Relaxed structures: LiVO2

One point defect at a time was put into LiVO2: Li interstitial; O interstitial. The perfect cell has 32 atoms. Its lattice was held, and the atoms relaxed.

A neutral Li interstitial in LiVO2 (I41/amd), 32-atom cell, spin-polarized, relaxed in r2SCAN:
33
Lattice="3.9904 -3.9904 0 -3.9904 -3.9904 0 -3.9904 0 -8.536" pbc="T T T"
Li -1.979 -5.994 -8.482
V -3.965 -3.965 -8.517
O -3.976 -2.005 -8.504
Li -1.978 -2.012 -8.464
V -3.977 -0.034 -8.483
O -3.968 -5.992 -8.434
Li -5.968 -3.973 -6.474
O -3.968 -3.984 -6.505
Li -1.979 -3.982 -6.456
V -3.977 -1.961 -6.455
V -3.965 -6.011 -6.421
O -1.977 -5.972 -6.363
O 0.015 -3.98 -6.434
O -1.972 -1.984 -6.39
Li -4.012 -4.144 -4.72
O 0.017 -5.879 -4.451
O -3.952 -6.003 -4.333
V -1.973 -5.958 -4.286
Li 0.016 -3.961 -4.255
V -1.927 -1.923 -4.35
O -5.882 -3.95 -4.215
O -2.099 -3.942 -4.154
Li -3.588 -2.994 -3.202
O -1.892 -6.026 -2.187
O -2.098 -2.043 -2.248
V -1.927 -4.062 -2.052
O 0.039 -3.973 -2.069
V 2.018 -4.017 -2.116
Li 0.016 -2.024 -2.146
O -3.974 -4.096 -1.95
Li -0.021 -5.833 -1.684
O -1.972 -4.002 -0.012
O 2.014 -4.004 -0.038

A neutral Li interstitial in LiVO2 (I41/amd), 32-atom cell, spin-polarized, relaxed in PBEsol:
33
Lattice="3.9736 -3.9736 0 -3.9736 -3.9736 0 -3.9736 0 -8.1955" pbc="T T T"
Li -2.016 -5.977 -8.177
O -5.984 -3.996 -8.151
Li -1.998 -2.034 -8.165
O -3.983 -5.99 -8.121
V -4.003 -0.068 -8.121
Li -2.015 -3.957 -6.165
Li -5.972 -3.927 -6.177
O -3.983 -3.944 -6.221
O -2.011 -1.964 -6.192
V -4.003 -1.918 -6.222
V -4.006 -5.961 -6.144
O -2.006 -5.929 -6.132
O -0.021 -3.94 -6.118
Li -4.001 -4.092 -4.453
O -3.925 -1.891 -4.237
V -1.839 -1.885 -4.238
O -3.9 -5.95 -4.093
V -1.941 -5.923 -4.116
O -5.871 -3.928 -4.096
Li 0.028 -3.949 -4.086
O -2.03 -3.909 -4.014
Li -3.363 -2.979 -3.073
O -1.897 -6.007 -2.051
O 0.074 -3.984 -2.053
O -2.031 -2.052 -2.133
Li 0.028 -2.011 -2.06
V 2.032 -4.011 -2.031
O -3.925 -4.07 -1.91
V -1.839 -4.075 -1.909
Li -0.028 -5.842 -1.693
V -0.033 -3.973 -0.002
O 1.968 -4.005 -0.014
O -0.021 -2.02 -0.029

A neutral O interstitial in LiVO2 (I41/amd), 32-atom cell, spin-polarized, relaxed in r2SCAN:
33
Lattice="3.9904 -3.9904 0 -3.9904 -3.9904 0 -3.9904 0 -8.536" pbc="T T T"
V -3.964 -7.905 -8.484
O -3.985 -5.967 -8.489
O -3.953 -2.001 -8.356
O 0.037 -3.983 -6.58
V -3.964 -2.071 -6.453
V -3.98 -5.982 -6.402
O -2.009 -6.027 -6.375
O -3.985 -4.009 -6.449
Li -1.936 -4.017 -6.37
Li -6 -4.026 -6.322
O -1.962 -2.023 -6.271
O -0.039 -5.7 -4.736
Li -4.043 -4.103 -4.456
O -3.98 -5.994 -4.34
V -1.987 -5.982 -4.297
O -1.826 -4.098 -4.338
O 2.018 -3.983 -4.18
Li 0.047 -3.923 -4.207
V -2.103 -2.073 -4.165
O -3.412 -2.993 -3.201
O -1.972 -5.993 -2.222
V -2.102 -3.912 -2.238
Li 0.047 -2.063 -2.196
O 0.011 -3.982 -2.062
V 2.005 -3.994 -2.104
O -1.826 -1.888 -2.064
Li -0.052 -5.872 -1.946
O -4.028 -4.276 -1.666
Li -2.009 -5.95 -0.081
O -1.961 -3.963 -0.132
V 0.011 -3.994 0
O 1.982 -3.949 -0.028
Li -1.936 -1.969 -0.032

A neutral O interstitial in LiVO2 (I41/amd), 32-atom cell, spin-polarized, relaxed in PBEsol (doubtful):
33
Lattice="3.9736 -3.9736 0 -3.9736 -3.9736 0 -3.9736 0 -8.1955" pbc="T T T"
O -1.931 -3.917 -8.158
V -3.943 -7.824 -8.149
O -3.901 -1.989 -8.058
O 0.072 -3.972 -6.283
O -1.931 -6.016 -6.184
V -3.943 -2.109 -6.192
V -3.893 -5.962 -6.139
Li -5.953 -4.051 -6.117
O -3.948 -4.004 -6.146
Li -1.892 -3.975 -6.146
O -1.954 -2.018 -6.035
O -0.04 -5.605 -4.487
V -2.016 -5.947 -4.187
Li -4.095 -4.126 -4.241
O -1.841 -4.05 -4.207
O -0.058 -2.002 -4.135
O 1.99 -3.98 -3.995
Li 0.044 -3.874 -4.045
V -2.114 -2.103 -3.992
O -3.421 -2.982 -3.074
O -1.983 -5.953 -2.151
V -2.114 -3.859 -2.155
Li 0.042 -2.086 -2.103
O -0.058 -3.958 -2.012
V 1.958 -3.985 -1.959
Li -0.119 -5.808 -1.907
O -1.843 -1.91 -1.94
O -4.014 -4.33 -1.659
O -1.954 -3.942 -0.113
Li -1.979 -5.882 -0.028
O 0.026 -5.929 -0.001
V 0.081 -3.972 -0.008
Li -1.892 -1.985 -0.001
